Orthorhombic PdPt2Se3 from first principles

PdPt2Se3 was modelled from PdPt2Te3 (Cmc21; itself made from PtTe by substitution) by replacing Te by Se.

Structure relaxed by PBE in the program GPAW. Relaxed separately: the machine-learned potential PET-MAD-S 1.6.

Computing times, on virtual CPUs of a shared server
Method | k-points | One run
PBE (GPAW) | 7×6×7 | 4 min on 8 CPUs
r2SCAN+rVV10 (VASP) | 7×6×7 | not given
PET-MAD-S 1.6 | n/a | under 1 s on 1 CPU
One run is the wall time to compute the 12-atom cell from scratch, at fixed geometry with those k-points, plus any analysis of its bands, orbitals and charges, which differs between methods.

A machine-learned potential finds that this structure, once disturbed, distorts and gains at least 47 meV per atom. The density of states is a broadened average over interpolated bands, and can be 20% or more from the value at the Fermi level itself.

{"space_group": "Cmc21 (No. 36)", "abc_angstrom": [3.816, 21.391, 5.678], "angles": [90, 90, 90], "sites": [["Pd", "4a", 0, 0.3317, 0.0278], ["Se", "4a", 0, 0.2209, 0.8276], ["Se", "4a", 0, 0.447, 0.1926], ["Se", "4a", 0, 0.1068, 0.2198], ["Pt", "4a", 0, 0.6643, 0.0295], ["Pt", "4a", 0, 0.0058, 0.9526]]}

Method | Formation energy (eV/atom) | Volume per atom (Å³) | Density of states within 0.4 eV of E_F (states/eV per atom)
PBE | −0.146 | 19.31 | 0.56
PET-MAD-S 1.6 | −0.194 | 19.74 | n/a

It has no band gap in PBE, and the states at the Fermi level are mainly Pt d, Pd d and Se p.

At 0 K, PET-MAD-S 1.6 finds almost no stiffness against one strain.